Relaxed structures: Hf2ZrTi2N5

The amount of C in Hf2ZrTi2N5 was varied, by putting it in place of one N atom (next to 6 Hf) in cells of 40 and 10 atoms. In each cell the atoms and the lattice relaxed.

Hf2ZrTi2N5 (R-3m), relaxed in PBEsol (VASP):
{"group": "R-3m", "cell": {"a": 3.12, "c": 37.897}, "sites": [["Hf", "6c", 0, 0, 0.2018], ["N", "3b", 0, 0, 0.5], ["N", "6c", 0, 0, 0.098], ["N", "6c", 0, 0, 0.2979], ["Ti", "6c", 0, 0, 0.3996], ["Zr", "3a", 0, 0, 0]]}

C substituting for N (next to 6 Hf) in Hf2ZrTi2N5 (R-3m), 5% C, relaxed in PBEsol (VASP):
{"group": "R-3m", "cell": {"a": 6.249, "c": 37.937}, "sites": [["C", "3a", 0, 0, 0], ["Hf", "6c", 0, 0, 0.2982], ["Hf", "18h", 0.0015, 0.5008, 0.7017], ["N", "6c", 0, 0, 0.202], ["N", "6c", 0, 0, 0.4024], ["N", "9e", 0, 0.5, 0], ["N", "18h", 0, 0.5, 0.202], ["N", "18h", 0.001, 0.5005, 0.4021], ["Ti", "6c", 0, 0, 0.1004], ["Ti", "18h", 0.0006, 0.5003, 0.8994], ["Zr", "3b", 0, 0, 0.5], ["Zr", "9d", 0, 0.5, 0.5]]}

C substituting for N (next to 6 Hf) in Hf2ZrTi2N5 (R-3m), 20% C, relaxed in PBEsol (VASP):
10
Lattice="-3.1381 0 0 1.5691 -2.7177 0 1.5691 0.9059 12.6902" pbc="T T T"
Zr 0 0 0
N 0 -1.812 1.341
Ti -1.569 -0.906 2.495
N 0 0 3.693
Hf 0 -1.812 5.019
C 1.569 -0.906 6.345
Hf 0 0 7.671
N 0 -1.812 8.997
Ti 1.569 -0.906 10.195
N 0 0 11.349
